EuPd3P (P4/nmm)

The starting structure is that of EuPt3P (P4/nmm), with Pt replaced by Pd.

VASP relaxed the atoms and the lattice in PBE+U, with PBE PAW potentials (P, Pd, Eu), a 520 eV cutoff, Gaussian smearing of 0.1 eV, U = 6 eV on Eu f and 5×5×5 k-points along the computed cell's own vectors. The spins are collinear and spin–orbit coupling is left out, so no moment has an orbital part. An atom's moment is the part within a sphere round it, so the atoms' moments needn't add up to the cell's. In a test, a search of spin orders like the one below ended with antiparallel spins for three in four known antiferromagnets, and with parallel ones for seven in eight ferromagnets.

Computing times, on virtual CPUs of a shared server
Method | k-points | Work | Runs | Total CPU time
PBE+U (VASP) | 5×5×5 | 1 cell of 10 atoms, relaxed | 7 | 26 h
A total includes any relaxation, mostly from another method's geometry, and further runs for band edges, spin states, other properties or references, whose cells and meshes can differ.

The PBE+U formation energy is against the pure elements, each relaxed by the same method, and has no fitted corrections. In a test on known compounds, such values lay typically 0.05 eV per atom from measured enthalpies, and over 0.18 in one case of ten. It doesn't show whether the crystal is stable against other compounds.

Net spin moment of the 10-atom cell: PBE+U gives 13.89 μB
Formation energy: PBE+U gives −0.799 eV/atom
Volume: PBE+U gives 18.76 Å³ per atom

In PBE+U the state given has parallel spins, and no gap or one of under 0.1 eV. Its spins started with sizes of 7 μB on Eu. The crystal was first relaxed from a start with parallel spins, and two other patterns of signs were then tried at that geometry. The first state is the one given. The nearest other had antiparallel spins that cancel, and lay 1 meV per atom of Eu above it. So small a difference leaves the true order open. The relaxation kept the symmetry of the atoms and their starting spins. Any distortions of under 0.02 Å were then averaged out.

The crystal is tetragonal (P4/nmm). Its 10-atom cell in POSCAR format:
EuPd3P
1.0
5.9126 0 0
0 5.9126 0
0 0 5.3673
P Pd Eu
2 6 2
Direct
0 0.5 0.7166
0.5 0 0.2834
0 0.5 0.1456
0.5 0 0.8544
0.25 0.25 0.5
0.25 0.75 0.5
0.75 0.75 0.5
0.75 0.25 0.5
0 0 0
0.5 0.5 0

Spin moments in μB, in the same order of atoms:
PBE+U: −0.02 −0.02 −0.03 −0.03 −0.03 −0.03 −0.03 −0.03 6.71 6.71